Relaxed structures: WMoSe4

Biaxial strain was applied to WMoSe4 in the (0001) plane. Positive strain is tensile. The atoms and the rest of the lattice relaxed, so that the only stress is the imposed one.

WMoSe4 (P-3m1), -1.5% biaxial strain in the (0001) plane, relaxed in rev-vdW-DF2 (VASP):
{"group": "P-3m1", "cell": {"a": 3.253, "c": 26.301}, "sites": [["Mo", "2d", "1/3", "2/3", 0.6247], ["Se", "2d", "1/3", "2/3", 0.3109], ["Se", "2d", "1/3", "2/3", 0.4398], ["Se", "2d", "1/3", "2/3", 0.8098], ["Se", "2d", "1/3", "2/3", 0.9396], ["W", "2d", "1/3", "2/3", 0.1253]]}

WMoSe4 (P-3m1), +1.5% biaxial strain in the (0001) plane, relaxed in rev-vdW-DF2 (VASP):
{"group": "P-3m1", "cell": {"a": 3.352, "c": 25.934}, "sites": [["Mo", "2d", "1/3", "2/3", 0.6246], ["Se", "2d", "1/3", "2/3", 0.3114], ["Se", "2d", "1/3", "2/3", 0.4394], ["Se", "2d", "1/3", "2/3", 0.8103], ["Se", "2d", "1/3", "2/3", 0.939], ["W", "2d", "1/3", "2/3", 0.1253]]}

WMoSe4 (P-3m1), +3% biaxial strain in the (0001) plane, relaxed in rev-vdW-DF2 (VASP):
{"group": "P-3m1", "cell": {"a": 3.402, "c": 25.759}, "sites": [["Mo", "2d", "1/3", "2/3", 0.6246], ["Se", "2d", "1/3", "2/3", 0.3116], ["Se", "2d", "1/3", "2/3", 0.4392], ["Se", "2d", "1/3", "2/3", 0.8105], ["Se", "2d", "1/3", "2/3", 0.9388], ["W", "2d", "1/3", "2/3", 0.1254]]}

WMoSe4 (P-3m1), +3% biaxial strain in the (0001) plane, other dimensions held, relaxed in rev-vdW-DF2 (VASP):
{"group": "P-3m1", "cell": {"a": 3.402, "c": 26.11}, "sites": [["Mo", "2d", "1/3", "2/3", 0.6246], ["Se", "2d", "1/3", "2/3", 0.3124], ["Se", "2d", "1/3", "2/3", 0.4385], ["Se", "2d", "1/3", "2/3", 0.8113], ["Se", "2d", "1/3", "2/3", 0.9379], ["W", "2d", "1/3", "2/3", 0.1254]]}
